Relaxed structures from a DFT study of F on Se's site in InSe (R3m)

They can include metastable forms and reference structures, such as a clean host or a free molecule. Learned potentials proposed many of the starting structures, and made any amorphous part.

A periodic cell (FIn64Se63, charge -1), relaxed in r2SCAN+rVV10:
128
Lattice="-16.0767 0 0 -8.0384 -13.9229 0 -8.0384 -4.641 16.8348" pbc="T T T"
In -24.118 -13.927 2.765
In -20.107 -13.92 2.785
In -16.077 -13.918 2.782
In -12.052 -13.924 2.785
In -22.11 -10.444 2.781
In -18.09 -10.437 2.764
In -14.066 -10.438 2.763
In -10.045 -10.438 2.782
In -20.1 -6.954 2.757
In -16.085 -6.963 2.76
In -12.057 -6.956 2.764
In -8.044 -6.945 2.761
In -18.093 -3.47 2.772
In -14.072 -3.473 2.771
In -10.053 -3.47 2.775
In -6.035 -3.468 2.767
Se -20.094 -11.596 4.046
Se -16.078 -11.592 4.039
Se -12.061 -11.597 4.042
Se -18.096 -8.117 4.036
Se -14.071 -8.116 4.031
Se -10.047 -8.11 4.038
Se -6.037 -8.11 4.025
Se -16.083 -4.644 4.03
Se -12.062 -4.638 4.04
Se -8.042 -4.629 4.041
Se -4.029 -4.638 4.033
Se -8.041 -11.615 4.053
Se -14.08 -1.158 4.055
Se -10.053 -1.152 4.051
Se -6.029 -1.155 4.053
Se -2.003 -1.158 4.054
Se -14.035 -10.454 7.117
Se -22.093 -10.358 7.095
Se -9.999 -10.422 7.098
Se -20.124 -6.987 7.135
Se -16.081 -7.012 7.14
Se -12.047 -6.965 7.127
Se -8.044 -6.868 7.127
Se -18.142 -3.62 7.114
Se -14.091 -3.498 7.12
Se -10.098 -3.409 7.14
Se -6.021 -3.422 7.13
Se -20.333 -13.858 7.177
Se -16.078 -13.877 7.161
Se -11.819 -13.873 7.162
Se -18.106 -10.454 7.152
F -24.607 -14.733 7.291
In -25.547 -12.832 8.258
In -22.595 -12.715 8.294
In -28.082 -16.197 8.373
In -20.172 -16.174 8.41
In -16.088 -16.208 8.39
In -18.21 -12.79 8.385
In -13.93 -12.788 8.356
In -20.122 -9.301 8.435
In -16.058 -9.34 8.402
In -12.004 -9.316 8.383
In -8.023 -9.212 8.357
In -18.114 -5.896 8.421
In -14.068 -5.831 8.385
In -10.07 -5.742 8.392
In -6.012 -5.747 8.398
In -16.158 -2.523 8.419
In -26.082 -12.783 11.055
In -14.017 -12.782 11.147
In -22.034 -12.711 11.088
In -28.118 -16.229 11.166
In -24.114 -16.183 11.204
In -20.112 -16.21 11.199
In -16.079 -16.239 11.175
In -18.122 -12.782 11.178
In -24.091 -9.28 11.156
In -20.128 -9.291 11.219
In -16.064 -9.314 11.186
In -12.021 -9.299 11.169
In -22.099 -5.784 11.186
In -18.08 -5.815 11.201
In -14.067 -5.811 11.172
In -10.052 -5.782 11.176
Se -24.071 -13.896 12.447
Se -16.062 -13.905 12.412
Se -12.016 -13.92 12.438
Se -14.038 -10.46 12.436
Se -10.017 -10.459 12.419
Se -12.054 -6.969 12.437
Se -8.044 -6.946 12.434
Se -18.079 -3.486 12.445
Se -14.081 -3.493 12.439
Se -6.021 -3.46 12.447
Se -20.089 -13.924 12.509
Se -18.087 -10.451 12.45
Se -22.125 -10.412 12.509
Se -20.098 -6.953 12.468
Se -16.065 -6.988 12.452
Se -10.056 -3.467 12.45
Se -24.114 -16.242 15.544
Se -16.071 -16.236 15.546
Se -26.12 -12.758 15.533
Se -22.103 -12.756 15.543
Se -18.081 -12.763 15.548
Se -14.065 -12.761 15.546
Se -24.116 -9.274 15.543
Se -20.09 -9.274 15.55
Se -16.074 -9.274 15.542
Se -12.054 -9.275 15.543
Se -22.102 -5.796 15.55
Se -10.048 -5.797 15.545
Se -28.134 -16.242 15.552
Se -20.089 -16.242 15.556
Se -18.082 -5.792 15.555
Se -14.061 -5.789 15.551
In -28.133 -18.56 16.829
In -24.11 -18.555 16.827
In -20.088 -18.56 16.831
In -26.121 -15.074 16.81
In -22.105 -15.077 16.811
In -18.078 -15.081 16.826
In -14.064 -15.079 16.825
In -24.116 -11.597 16.809
In -20.093 -11.599 16.813
In -16.074 -11.595 16.811
In -12.049 -11.6 16.806
In -22.106 -8.119 16.817
In -18.081 -8.115 16.822
In -14.064 -8.114 16.812
In -10.045 -8.116 16.819
In -8.038 -4.635 16.813

A periodic cell (FIn64Se63, atomic moments summing to 0.6 μB), relaxed in r2SCAN+rVV10:
128
Lattice="-16.0767 0 0 -8.0384 -13.9229 0 -8.0384 -4.641 16.8348" pbc="T T T"
In -24.11 -13.919 2.747
In -20.097 -13.917 2.772
In -16.075 -13.919 2.767
In -12.055 -13.923 2.77
In -22.101 -10.439 2.773
In -18.087 -10.437 2.762
In -14.068 -10.441 2.763
In -10.043 -10.443 2.77
In -20.095 -6.956 2.763
In -16.079 -6.957 2.762
In -12.054 -6.956 2.769
In -8.037 -6.956 2.765
In -18.088 -3.475 2.769
In -14.065 -3.474 2.768
In -10.048 -3.473 2.768
In -6.029 -3.474 2.764
Se -20.092 -11.598 4.04
Se -16.079 -11.598 4.034
Se -12.059 -11.6 4.035
Se -8.034 -11.611 4.04
Se -18.087 -8.118 4.034
Se -14.069 -8.119 4.03
Se -10.045 -8.121 4.039
Se -6.028 -8.115 4.036
Se -16.076 -4.638 4.034
Se -12.056 -4.636 4.042
Se -8.039 -4.636 4.036
Se -4.023 -4.637 4.038
Se -14.075 -1.152 4.041
Se -10.048 -1.154 4.041
Se -6.029 -1.157 4.043
Se -1.997 -1.152 4.038
Se -20.174 -13.886 7.134
Se -16.084 -13.91 7.125
Se -11.995 -13.918 7.123
Se -9.991 -10.508 7.115
Se -22.096 -10.432 7.098
Se -18.08 -10.431 7.119
Se -14.047 -10.438 7.102
Se -20.092 -6.955 7.115
Se -16.066 -6.957 7.107
Se -12.042 -6.952 7.111
Se -8.037 -6.945 7.114
Se -18.082 -3.465 7.112
Se -10.067 -3.45 7.115
Se -6.026 -3.465 7.116
Se -14.106 -3.409 7.127
F -24.532 -14.245 7.658
In -22.347 -12.812 8.335
In -20.106 -16.196 8.393
In -16.082 -16.232 8.385
In -26.068 -12.806 8.433
In -18.134 -12.753 8.384
In -14.047 -12.76 8.367
In -24.084 -9.273 8.374
In -20.102 -9.291 8.39
In -16.061 -9.281 8.381
In -12.022 -9.297 8.359
In -18.081 -5.803 8.376
In -14.063 -5.777 8.364
In -10.04 -5.773 8.382
In -6.021 -5.79 8.384
In -16.127 -2.343 8.45
In -4.02 -2.316 8.392
In -12.047 -9.281 11.149
In -28.131 -16.24 11.181
In -24.108 -16.194 11.243
In -20.079 -16.219 11.182
In -16.076 -16.232 11.173
In -26.071 -12.78 11.232
In -18.096 -12.763 11.175
In -14.049 -12.758 11.156
In -22.038 -12.721 11.172
In -24.089 -9.263 11.164
In -20.1 -9.272 11.178
In -16.071 -9.28 11.168
In -22.1 -5.793 11.173
In -18.076 -5.786 11.165
In -14.062 -5.793 11.154
In -10.039 -5.786 11.168
Se -16.061 -13.905 12.429
Se -12.05 -13.921 12.448
Se -18.082 -10.435 12.437
Se -14.054 -10.438 12.428
Se -10.033 -10.427 12.424
Se -16.068 -6.955 12.43
Se -12.055 -6.962 12.419
Se -20.083 -6.942 12.439
Se -8.037 -6.946 12.442
Se -14.054 -3.481 12.438
Se -10.041 -3.476 12.45
Se -6.03 -3.473 12.444
Se -24.059 -13.893 12.502
Se -20.063 -13.931 12.497
Se -22.104 -10.395 12.482
Se -18.087 -3.475 12.457
Se -28.129 -16.237 15.546
Se -24.105 -16.239 15.54
Se -20.084 -16.24 15.545
Se -16.068 -16.237 15.532
Se -26.117 -12.756 15.538
Se -22.093 -12.753 15.546
Se -18.076 -12.76 15.543
Se -14.059 -12.757 15.546
Se -24.108 -9.274 15.543
Se -20.088 -9.275 15.543
Se -16.069 -9.275 15.536
Se -12.046 -9.273 15.54
Se -22.094 -5.796 15.533
Se -18.078 -5.796 15.545
Se -14.057 -5.795 15.542
Se -10.042 -5.797 15.532
In -26.115 -15.077 16.809
In -22.095 -15.077 16.81
In -18.073 -15.08 16.814
In -14.064 -15.079 16.817
In -24.107 -11.595 16.81
In -20.081 -11.594 16.815
In -16.07 -11.593 16.812
In -12.048 -11.593 16.81
In -22.097 -8.112 16.812
In -18.076 -8.118 16.813
In -14.059 -8.117 16.809
In -10.039 -8.112 16.814
In -20.089 -4.636 16.816
In -16.067 -4.635 16.813
In -12.046 -4.638 16.815
In -8.03 -4.636 16.795

A periodic cell (FIn64Se63, charge -1), relaxed in r2SCAN+rVV10:
128
Lattice="-16.0767 0 0 -8.0384 -13.9229 0 -8.0384 -4.641 16.8348" pbc="T T T"
In -24.099 -13.923 2.759
In -20.096 -13.929 2.764
In -16.07 -13.926 2.755
In -12.05 -13.922 2.772
In -22.1 -10.451 2.766
In -10.036 -10.452 2.776
In -18.077 -10.44 2.756
In -14.064 -10.447 2.758
In -20.09 -6.961 2.764
In -16.075 -6.958 2.761
In -12.05 -6.959 2.77
In -8.041 -6.966 2.768
In -18.082 -3.478 2.778
In -14.059 -3.474 2.778
In -10.049 -3.488 2.762
In -6.034 -3.484 2.757
Se -20.083 -11.607 4.029
Se -16.074 -11.609 4.03
Se -12.058 -11.602 4.037
Se -8.028 -11.615 4.049
Se -18.081 -8.125 4.036
Se -14.067 -8.127 4.027
Se -10.047 -8.132 4.044
Se -6.026 -8.128 4.031
Se -16.072 -4.643 4.04
Se -12.053 -4.643 4.048
Se -8.039 -4.647 4.034
Se -4.026 -4.642 4.033
Se -14.063 -1.155 4.049
Se -10.039 -1.166 4.025
Se -6.027 -1.168 4.028
Se -1.993 -1.152 4.046
Se -19.949 -13.912 7.107
Se -16.047 -13.929 7.128
Se -12.134 -13.944 7.077
Se -22.098 -10.477 7.108
Se -18.06 -10.426 7.134
Se -14.059 -10.448 7.133
Se -20.097 -6.957 7.12
Se -12.08 -6.977 7.142
Se -8.064 -7.038 7.133
Se -16.081 -6.934 7.107
Se -10.087 -3.501 7.123
Se -6.096 -3.526 7.105
Se -18.113 -3.433 7.085
Se -10.006 -10.657 7.159
Se -14.219 -3.338 7.175
F -23.097 -14.071 7.304
In -24.332 -15.699 8.257
In -25.922 -13.193 8.281
In -4.076 -2.326 8.338
In -21.885 -12.751 8.418
In -14.034 -12.768 8.414
In -18.001 -12.746 8.419
In -24.151 -9.382 8.394
In -11.985 -9.363 8.37
In -20.093 -9.277 8.378
In -16.051 -9.244 8.389
In -10.061 -5.825 8.384
In -6.06 -5.835 8.38
In -18.078 -5.731 8.363
In -14.099 -5.695 8.357
In -12.119 -2.314 8.363
In -8.074 -2.33 8.383
In -24.115 -16.182 11.049
In -28.149 -16.21 11.139
In -26.219 -12.7 11.067
In -14.082 -5.756 11.149
In -20.109 -16.233 11.157
In -16.09 -16.235 11.173
In -22.159 -12.792 11.205
In -18.086 -12.758 11.204
In -14.045 -12.77 11.201
In -24.146 -9.301 11.186
In -20.103 -9.272 11.169
In -16.074 -9.255 11.177
In -12.037 -9.292 11.165
In -22.122 -5.803 11.166
In -18.088 -5.753 11.152
In -10.056 -5.802 11.173
Se -24.172 -13.887 12.436
Se -22.103 -10.448 12.43
Se -18.088 -10.423 12.446
Se -14.072 -10.428 12.442
Se -12.084 -6.953 12.417
Se -8.047 -6.968 12.444
Se -20.094 -6.944 12.424
Se -16.088 -6.93 12.432
Se -10.063 -3.479 12.44
Se -6.038 -3.482 12.422
Se -18.089 -3.435 12.4
Se -14.091 -3.442 12.424
Se -20.106 -13.918 12.454
Se -16.078 -13.922 12.462
Se -12.08 -13.945 12.495
Se -10.06 -10.413 12.501
Se -28.129 -16.245 15.538
Se -24.107 -16.24 15.526
Se -20.083 -16.245 15.538
Se -16.073 -16.246 15.537
Se -26.121 -12.76 15.532
Se -22.097 -12.759 15.538
Se -18.081 -12.762 15.542
Se -14.063 -12.758 15.545
Se -24.108 -9.275 15.549
Se -20.096 -9.281 15.54
Se -16.073 -9.282 15.533
Se -12.052 -9.276 15.541
Se -22.096 -5.806 15.531
Se -18.084 -5.801 15.536
Se -14.06 -5.796 15.535
Se -10.043 -5.8 15.539
In -26.114 -15.081 16.801
In -22.099 -15.083 16.802
In -18.077 -15.083 16.817
In -14.061 -15.084 16.808
In -24.113 -11.602 16.806
In -20.09 -11.6 16.814
In -16.072 -11.598 16.813
In -12.047 -11.598 16.809
In -22.099 -8.117 16.821
In -18.081 -8.122 16.806
In -14.065 -8.118 16.804
In -10.043 -8.118 16.818
In -24.103 -4.643 16.804
In -20.092 -4.639 16.809
In -16.072 -4.633 16.801
In -12.051 -4.639 16.814

A periodic cell (FIn24Se23, charge -1), relaxed in r2SCAN+rVV10:
48
Lattice="-8.0384 2.3205 -8.4174 -2.0096 -8.1217 -8.4174 -10.048 1.1602 8.4174" pbc="T T T"
In -10.046 -5.838 -14.111
Se -10.039 -3.537 -12.813
Se -6.031 -5.83 -9.737
Se -12.022 -2.542 -9.67
Se -7.975 -2.229 -9.74
F -9.582 -5.083 -9.537
In -11.73 -5.098 -8.589
In -16.017 -4.658 -8.461
In -10.082 -1.239 -8.474
In -7.887 -4.498 -8.436
In -12.017 -4.7 -5.794
In -16.043 -4.69 -5.676
In -8.083 -4.717 -5.653
In -4.008 -4.682 -5.667
In -14.027 -1.195 -5.702
In -10.049 -1.203 -5.682
In -12.068 2.254 -5.653
In -6.018 -1.177 -5.65
Se -14.026 -5.856 -4.429
Se -10.045 -5.893 -4.411
Se -6.026 -5.842 -4.417
Se -16.048 -2.359 -4.428
Se -12.036 -2.394 -4.426
Se -8.03 -2.366 -4.421
Se -4.013 -2.359 -4.398
Se -14.048 1.083 -4.374
Se -10.021 1.121 -4.392
Se -6.023 1.153 -4.393
Se -10.104 -1.258 -1.355
Se -12.062 -4.695 -1.32
Se -8.018 -4.665 -1.318
Se -14.1 -1.212 -1.315
Se -2.087 -1.215 -1.297
Se -16.061 2.337 -1.31
Se -12.057 2.26 -1.326
Se -6.174 -1.081 -1.245
In -8.303 0.377 -0.178
In -5.991 -3.5 -0.081
In -12.068 -0.064 -0.078
In -0.041 -0.055 -0.063
In -14.057 -3.528 -0.042
In -10.04 -3.522 -0.039
In -16.031 0.043 -0.017
In -4.101 -0.031 -0.027
In -8.019 -0.121 2.623
In -12.036 -0.056 2.723
In -10.043 -3.512 2.751
Se -10.055 -1.213 4.034

A periodic cell (FIn64Se63, charge -1), relaxed in r2SCAN+rVV10:
128
Lattice="-16.0767 0 0 -8.0384 -13.9229 0 -8.0384 -4.641 16.8348" pbc="T T T"
In -20.101 -6.954 2.748
In -24.11 -13.911 2.764
In -20.105 -13.918 2.763
In -16.082 -13.923 2.757
In -12.054 -13.925 2.78
In -22.117 -10.439 2.765
In -18.091 -10.434 2.752
In -14.069 -10.444 2.76
In -10.041 -10.445 2.784
In -16.084 -6.957 2.758
In -12.063 -6.961 2.781
In -8.055 -6.957 2.761
In -18.09 -3.473 2.78
In -14.073 -3.474 2.782
In -10.063 -3.483 2.765
In -6.046 -3.482 2.753
Se -20.098 -11.595 4.027
Se -16.086 -11.602 4.025
Se -12.063 -11.602 4.041
Se -18.096 -8.116 4.027
Se -14.081 -8.125 4.036
Se -6.037 -8.11 4.021
Se -16.084 -4.644 4.044
Se -8.053 -4.641 4.035
Se -4.037 -4.638 4.025
Se -14.073 -1.15 4.049
Se -10.056 -1.159 4.029
Se -6.039 -1.166 4.03
Se -8.034 -11.605 4.056
Se -10.053 -8.123 4.051
Se -12.067 -4.64 4.052
Se -1.996 -1.152 4.055
Se -12.042 -13.986 7.086
Se -20.094 -13.897 7.105
Se -16.06 -13.931 7.113
Se -9.97 -10.669 7.146
Se -14.038 -10.468 7.103
Se -18.034 -10.41 7.12
Se -22.002 -10.321 7.096
Se -8.081 -7 7.123
Se -20.078 -6.92 7.13
Se -16.082 -6.935 7.147
Se -18.163 -3.529 7.09
Se -10.146 -3.475 7.131
Se -6.123 -3.527 7.121
F -23.684 -13.042 7.238
Se -12.1 -6.98 7.157
Se -14.245 -3.316 7.17
In -25.768 -13.232 8.241
In -24.403 -15.848 8.286
In -11.961 -9.39 8.339
In -20.201 -16.209 8.402
In -14 -12.793 8.372
In -18.055 -12.744 8.366
In -21.988 -12.596 8.383
In -24.12 -9.354 8.357
In -16.01 -9.266 8.392
In -20.017 -9.211 8.408
In -18.079 -5.76 8.44
In -10.084 -5.811 8.38
In -6.064 -5.847 8.393
In -14.11 -5.683 8.385
In -4.088 -2.374 8.354
In -8.114 -2.328 8.383
In -26.074 -12.789 11.04
In -24.13 -16.334 11.086
In -24.118 -9.311 11.149
In -12.008 -9.317 11.129
In -28.131 -16.262 11.155
In -16.097 -16.25 11.168
In -20.14 -16.249 11.193
In -22.161 -12.798 11.173
In -18.076 -12.758 11.154
In -14.032 -12.782 11.16
In -20.069 -9.276 11.187
In -16.04 -9.271 11.176
In -22.117 -5.814 11.182
In -18.098 -5.775 11.225
In -14.062 -5.753 11.18
In -10.049 -5.805 11.166
Se -24.115 -13.974 12.434
Se -20.096 -13.903 12.418
Se -16.072 -13.924 12.425
Se -12.022 -13.934 12.405
Se -22.09 -10.453 12.417
Se -14.031 -10.453 12.422
Se -10.029 -10.488 12.423
Se -18.053 -10.445 12.442
Se -16.064 -6.955 12.448
Se -12.062 -6.993 12.402
Se -8.051 -6.99 12.435
Se -10.067 -3.484 12.442
Se -6.052 -3.487 12.434
Se -20.112 -6.968 12.471
Se -18.13 -3.482 12.504
Se -14.071 -3.48 12.51
Se -28.139 -16.241 15.538
Se -24.113 -16.242 15.534
Se -20.087 -16.245 15.548
Se -16.076 -16.24 15.54
Se -26.121 -12.761 15.522
Se -22.099 -12.761 15.537
Se -18.089 -12.769 15.544
Se -14.067 -12.76 15.532
Se -24.111 -9.276 15.548
Se -20.101 -9.289 15.546
Se -16.079 -9.283 15.531
Se -12.049 -9.273 15.536
Se -22.103 -5.803 15.537
Se -18.085 -5.805 15.54
Se -14.058 -5.8 15.54
Se -10.045 -5.799 15.54
In -26.123 -15.077 16.799
In -22.102 -15.082 16.806
In -18.08 -15.084 16.827
In -14.066 -15.077 16.81
In -24.114 -11.604 16.803
In -20.095 -11.607 16.824
In -16.077 -11.601 16.805
In -12.049 -11.599 16.795
In -22.102 -8.117 16.824
In -18.087 -8.126 16.809
In -14.068 -8.123 16.802
In -10.043 -8.114 16.822
In -20.095 -4.638 16.808
In -16.072 -4.639 16.804
In -12.049 -4.642 16.822
In -8.033 -4.637 16.809

A periodic cell (FIn64Se63, charge -1), relaxed in r2SCAN+rVV10:
128
Lattice="-16.0767 0 0 -8.0384 -13.9229 0 -8.0384 -4.641 16.8348" pbc="T T T"
In -22.105 -10.445 0.002
In -18.078 -3.477 0.004
In -24.116 -13.917 2.768
In -20.096 -13.927 2.784
In -16.072 -13.925 2.757
In -12.053 -13.924 2.771
In -22.118 -10.449 2.793
In -18.09 -10.442 2.766
In -14.072 -10.44 2.753
In -10.045 -10.448 2.771
In -20.093 -6.962 2.791
In -16.079 -6.959 2.765
In -12.055 -6.964 2.753
In -8.03 -6.963 2.774
In -18.078 -3.467 2.796
In -14.061 -3.475 2.784
In -10.032 -3.492 2.756
In -6.02 -3.489 2.773
Se -20.096 -11.605 4.048
Se -16.077 -11.606 4.03
Se -12.067 -11.599 4.033
Se -18.079 -8.127 4.05
Se -14.066 -8.122 4.03
Se -10.049 -8.122 4.033
Se -12.042 -4.649 4.03
Se -8.029 -4.645 4.049
Se -10.037 -1.175 4.031
Se -6.029 -1.165 4.036
Se -8.05 -11.613 4.063
Se -6.027 -8.127 4.059
Se -16.068 -4.646 4.05
Se -4.009 -4.638 4.059
Se -14.077 -1.155 4.06
Se -2.003 -1.143 4.059
Se -20.071 -13.981 7.086
Se -16.092 -13.923 7.127
Se -12.099 -13.888 7.107
Se -18.125 -10.473 7.107
Se -14.119 -10.405 7.13
Se -10.136 -10.345 7.105
Se -7.995 -7.018 7.13
Se -16.065 -6.93 7.128
Se -12.06 -6.93 7.125
Se -13.983 -3.523 7.082
Se -9.952 -3.532 7.127
Se -5.939 -3.473 7.132
Se -22.206 -10.703 7.161
Se -20.059 -6.994 7.151
Se -17.908 -3.28 7.156
F -24.688 -13.315 7.279
In -23.824 -15.803 8.239
In -22.414 -13.242 8.245
In -20.199 -9.4 8.345
In -18.04 -5.67 8.347
In -28.037 -16.198 8.4
In -18.14 -12.789 8.398
In -14.107 -12.733 8.388
In -10.208 -12.613 8.407
In -24.116 -9.361 8.387
In -16.151 -9.257 8.385
In -12.123 -9.217 8.411
In -10.005 -5.85 8.396
In -22.072 -5.809 8.374
In -14.062 -5.761 8.428
In -11.984 -2.37 8.357
In -7.965 -2.322 8.39
In -24.109 -16.291 11.047
In -22.132 -12.781 11.047
In -20.158 -9.315 11.138
In -18.096 -5.743 11.142
In -28.097 -16.236 11.191
In -20.101 -16.249 11.155
In -16.063 -16.237 11.175
In -26.082 -12.784 11.195
In -18.126 -12.771 11.185
In -14.087 -12.749 11.173
In -24.118 -9.306 11.179
In -16.124 -9.264 11.171
In -12.083 -9.264 11.193
In -22.108 -5.8 11.159
In -14.063 -5.764 11.215
In -10.041 -5.807 11.184
Se -24.11 -13.963 12.431
Se -20.128 -13.938 12.429
Se -16.092 -13.916 12.446
Se -12.071 -13.9 12.434
Se -22.13 -10.486 12.444
Se -18.13 -10.436 12.434
Se -14.109 -10.425 12.443
Se -10.074 -10.442 12.443
Se -20.087 -6.981 12.388
Se -8.031 -6.976 12.442
Se -16.104 -6.944 12.428
Se -10.032 -3.481 12.435
Se -6.015 -3.479 12.434
Se -12.055 -6.952 12.472
Se -18.075 -3.473 12.474
Se -14.051 -3.463 12.475
Se -24.115 -16.242 15.53
Se -20.088 -16.244 15.537
Se -16.07 -16.24 15.544
Se -26.125 -12.761 15.546
Se -22.104 -12.761 15.529
Se -18.077 -12.764 15.538
Se -20.091 -9.275 15.538
Se -16.064 -9.286 15.536
Se -22.097 -5.804 15.544
Se -18.086 -5.8 15.543
Se -14.057 -5.804 15.542
Se -10.039 -5.806 15.549
Se -28.138 -16.246 15.557
Se -14.058 -12.768 15.558
Se -24.11 -9.275 15.556
Se -12.043 -9.285 15.555
In -26.119 -15.084 16.811
In -22.103 -15.081 16.799
In -18.082 -15.083 16.814
In -28.126 -11.604 16.833
In -24.108 -11.602 16.81
In -20.091 -11.602 16.799
In -16.07 -11.602 16.818
In -22.095 -8.118 16.826
In -18.072 -8.124 16.805
In -14.058 -8.124 16.816
In -20.092 -4.644 16.826
In -16.069 -4.636 16.803
In -12.047 -4.637 16.814
In -8.028 -4.638 16.813

A periodic cell (FIn24Se23, atomic moments summing to 0.5 μB), relaxed in r2SCAN+rVV10:
48
Lattice="-8.0384 2.3205 -8.4174 -2.0096 -8.1217 -8.4174 -10.048 1.1602 8.4174" pbc="T T T"
In -10.041 -5.796 -14.137
Se -10.05 -3.493 -12.834
Se -6.091 -5.796 -9.74
Se -12.037 -2.368 -9.735
Se -8.076 -2.376 -9.738
F -10.075 -5.704 -9.053
In -16.048 -4.654 -8.485
In -10.052 -1.163 -8.461
In -12.02 -4.652 -8.405
In -8.108 -4.68 -8.42
In -16.06 -4.658 -5.693
In -4.031 -4.656 -5.687
In -14.059 -1.156 -5.688
In -10.05 -1.162 -5.67
In -6.047 -1.166 -5.682
In -12.054 -4.657 -5.594
In -8.055 -4.661 -5.606
Se -14.083 -5.823 -4.361
Se -6.015 -5.823 -4.378
Se -16.065 -2.333 -4.423
Se -12.055 -2.302 -4.379
Se -8.048 -2.31 -4.383
Se -4.043 -2.338 -4.4
Se -14.039 1.147 -4.382
Se -10.024 1.169 -4.419
Se -6.03 1.166 -4.427
Se -10.049 -5.815 -4.322
Se -12.052 -4.629 -1.342
Se -8.032 -4.635 -1.31
Se -14.061 -1.157 -1.31
Se -2.014 -1.166 -1.331
Se -10 -1.101 -1.298
Se -6.06 -1.115 -1.312
Se -16.062 2.305 -1.339
Se -11.992 2.311 -1.315
In -14.086 -3.491 -0.065
In -6.008 -3.463 -0.062
In -16.099 -0.021 -0.057
In -10.045 -3.455 -0.049
In -12.045 -0.005 -0.022
In -4.022 0.002 -0.048
In -8.018 0.15 -0.029
In -10.048 -3.484 2.739
In -4.013 -0.006 2.74
In -12.066 -0.019 2.772
In -8.043 -0.008 2.792
Se -10.059 -1.188 4.054
In -10.035 1.162 8.333

A periodic cell (FIn24Se23, charge +1), relaxed in HSE06:
48
Lattice="-8.0384 2.3205 -8.4174 -2.0096 -8.1217 -8.4174 -10.048 1.1602 8.4174" pbc="T T T"
In -10.04 -5.797 -14.163
Se -10.046 -3.494 -12.881
Se -6.145 -5.804 -9.727
Se -12.026 -2.388 -9.72
Se -8.095 -2.411 -9.724
F -10.056 -5.79 -8.82
In -16.042 -4.66 -8.515
In -10.051 -1.148 -8.474
In -12.059 -4.639 -8.349
In -8.053 -4.645 -8.346
In -16.065 -4.642 -5.727
In -4.021 -4.641 -5.711
In -14.065 -1.159 -5.718
In -6.027 -1.159 -5.712
In -10.037 -1.136 -5.692
In -12.039 -4.644 -5.555
In -8.059 -4.65 -5.556
Se -16.068 -2.324 -4.47
Se -6.023 1.171 -4.477
Se -14.086 -5.814 -4.42
Se -6.005 -5.81 -4.419
Se -12.049 -2.282 -4.426
Se -8.033 -2.291 -4.422
Se -4.03 -2.329 -4.442
Se -14.032 1.148 -4.434
Se -10.012 1.18 -4.436
Se -10.048 -5.793 -4.294
Se -12.082 -4.613 -1.34
Se -8.04 -4.647 -1.341
Se -14.066 -1.165 -1.342
Se -2.019 -1.168 -1.345
Se -9.996 -1.081 -1.301
Se -6.072 -1.094 -1.297
Se -16.059 2.287 -1.334
Se -11.947 2.312 -1.316
In -14.115 -3.482 -0.084
In -10.051 -3.467 -0.087
In -6.034 -3.484 -0.093
In -16.092 -0.039 -0.082
In -12.069 -0.012 -0.054
In -4.007 -0.006 -0.055
In -8.039 -0.001 0.071
In -10.049 -3.495 2.7
In -12.068 -0.01 2.73
In -3.991 0.001 2.726
In -8.032 0.036 2.865
Se -10.057 -1.186 3.986
In -10.04 1.164 8.309

A periodic cell (FIn24Se23, net moment 1 μB), relaxed in HSE06:
48
Lattice="-8.0384 2.3205 -8.4174 -2.0096 -8.1217 -8.4174 -10.048 1.1602 8.4174" pbc="T T T"
In -10.016 -5.802 -14.094
Se -10.029 -3.495 -12.826
Se -6.08 -5.768 -9.712
Se -12.006 -2.398 -9.716
Se -8.024 -2.319 -9.744
F -10.595 -6.189 -9.095
In -16.044 -4.658 -8.469
In -8.205 -4.674 -8.483
In -4.06 -4.648 -8.461
In -10.014 -1.174 -8.476
In -12.062 -4.703 -8.401
In -16.044 -4.652 -5.684
In -4.008 -4.655 -5.673
In -7.933 -4.605 -5.655
In -14.029 -1.164 -5.726
In -10.011 -1.163 -5.694
In -6.03 -1.159 -5.674
In -12 -4.67 -5.614
Se -16.028 -2.319 -4.454
Se -14.046 -5.811 -4.407
Se -9.968 -5.781 -4.384
Se -5.967 -5.831 -4.357
Se -12.028 -2.318 -4.445
Se -8.027 -2.274 -4.374
Se -4.015 -2.324 -4.424
Se -14.033 1.137 -4.437
Se -10.017 1.156 -4.432
Se -5.997 1.169 -4.418
Se -8.034 -4.652 -1.295
Se -12.063 -4.639 -1.289
Se -14.07 -1.164 -1.285
Se -10.055 -1.174 -1.299
Se -2.034 -1.156 -1.28
Se -6.051 -1.1 -1.277
Se -16.066 2.332 -1.287
Se -12.016 2.29 -1.305
In -5.995 -3.488 -0.095
In -10.055 -3.499 -0.036
In -8.102 -0.06 0.03
In -16.091 -0.005 -0.042
In -12.06 -0.022 -0.029
In -4.023 0.052 -0.032
In -10.033 -3.496 2.749
In -3.987 0.014 2.747
In -12.042 -0.012 2.757
In -8.02 0.023 2.811
Se -10.03 -1.182 4.014
In -10.05 1.158 8.378

A periodic cell (FIn24Se23, charge -1), relaxed in HSE06:
48
Lattice="-8.0384 2.3205 -8.4174 -2.0096 -8.1217 -8.4174 -10.048 1.1602 8.4174" pbc="T T T"
In -10.035 -5.806 -14.085
Se -10.061 -3.494 -12.807
Se -12.025 -2.294 -9.725
Se -8.025 -2.158 -9.743
Se -6.279 -5.714 -9.634
In -11.477 -4.687 -8.556
In -8.548 -4.539 -8.574
In -15.913 -4.67 -8.46
In -10.056 -1.08 -8.482
In -4.179 -4.638 -8.435
In -14.023 -1.196 -8.449
In -11.999 -4.678 -5.773
In -7.955 -4.602 -5.781
In -16.017 -4.661 -5.676
In -14.029 -1.168 -5.667
In -10.026 -1.154 -5.69
In -4.062 -4.658 -5.639
In -18.083 -1.187 -5.627
In -6.045 -1.151 -5.65
Se -14.008 -5.809 -4.417
Se -9.98 -5.794 -4.419
Se -16.04 -2.335 -4.416
Se -12.022 -2.347 -4.445
Se -8.042 -2.293 -4.386
Se -4.008 -2.314 -4.418
Se -14.046 1.146 -4.395
Se -10.034 1.167 -4.412
Se -5.994 1.187 -4.415
Se -6.028 -5.798 -4.327
Se -8.035 -4.654 -1.25
Se -12.161 -4.644 -1.267
Se -10.103 -1.313 -1.289
Se -6.025 -1.175 -1.281
Se -2.056 -1.056 -1.267
Se -16.006 2.386 -1.271
Se -14.074 -1.139 -1.244
Se -11.805 2.349 -1.214
F -8.413 1.541 -0.958
In -12.043 -6.956 -0.033
In -10.116 -3.593 0.008
In -8.102 -0.279 0.023
In -12.012 0.008 -0.034
In -16.084 0.054 -0.014
In -4.089 0.09 0.005
In -12.036 -0.005 2.751
In -8.022 0.021 2.796
In -4.013 0.041 2.793
Se -10.033 -1.18 4.024
